Crystal record: SrYAl2 (Amm2)

SrYAl2 was modelled from SrCaAl2 (Amm2) by replacing Ca by Y.

How was it computed?
Structure relaxed by PBEsol in our DFT code. Relaxed separately: the hybrid HSE06 (our DFT code).

Computing times, on virtual CPUs of a shared AMD EPYC server
Method | k-points | One run
PBEsol (our DFT code) | 9×10×10 | 41 s on 1 CPU
HSE06 (our DFT code) | 7×8×8 | 53 s on 4 CPUs
One run is the wall time to compute the 4-atom cell from scratch, at fixed geometry with those k-points, plus any analysis of its bands, orbitals and charges, which differs between methods.

The plasma energy is the unscreened one, from the bands' slopes on the Fermi surface, which was sampled on a fine grid of its own, and not on the k-mesh. It is not the plasmon's energy, which is shifted by transitions between bands. Among metals that have been measured, Drude fits to optical data mostly come within 10% of such values for simple and noble metals. They are up to about 40% lower for transition metals and their compounds, and lower still for strongly correlated ones. The mean over directions is a root mean square. The product ρλ of resistivity and mean free path follows from the Fermi surface alone, which was sampled on a fine grid of its own, and not on the k-mesh. It assumes one mean free path λ for all electrons, and gives neither ρ nor λ by itself. The smaller it is, the less resistivity a thin film's or wire's surfaces add. As a guide to real films it is rough: among metals that have been measured, fits to resistivity against thickness match it for some, and are larger for most, at times tenfold. The mean over directions is a harmonic one. HSE06 tends to make a metal's bands too wide and its moments too large, so a GGA is often nearer to measurement.

Where are the atoms?
data_SrYAl2
_symmetry_space_group_name_H-M 'Amm2'
_symmetry_Int_Tables_number 38
_cell_length_a 4.524
_cell_length_b 3.824
_cell_length_c 12.416
_cell_angle_alpha 90
_cell_angle_beta 90
_cell_angle_gamma 90
loop_
_atom_site_label
_atom_site_fract_x
_atom_site_fract_y
_atom_site_fract_z
Al1 0 0 0.7215
Al2 0.5 0 0.5981
Y1 0.5 0 0.2964
Sr1 0 0 0.9942

What is known of its stability?
At 0 K, PBEsol finds an imaginary vibration in a supercell of 192 atoms, which may only come from too few k-points, though HSE06 finds no imaginary vibration at the zone centre.

What does the calculation predict?
Property | Method and value
Formation energy (eV/atom) | PBEsol gives −0.222, HSE06 gives −0.269
Volume per atom (Å³) | PBEsol gives 26.85, HSE06 gives 29.30
Drude plasma energy (mean over directions), in eV | PBEsol gives 2.75
Resistivity times mean free path, ρλ (mean over directions), in 10⁻¹⁶ Ω m² | PBEsol gives 26.8

It has no band gap in PBEsol, and the states at the Fermi level are mainly Y d and Al p. It has none in HSE06 either. SOGGA11 in the program VASP has no result, as it relaxes the parent to another structure. r2SCAN in our DFT code has no result, as it relaxes the parent to another structure.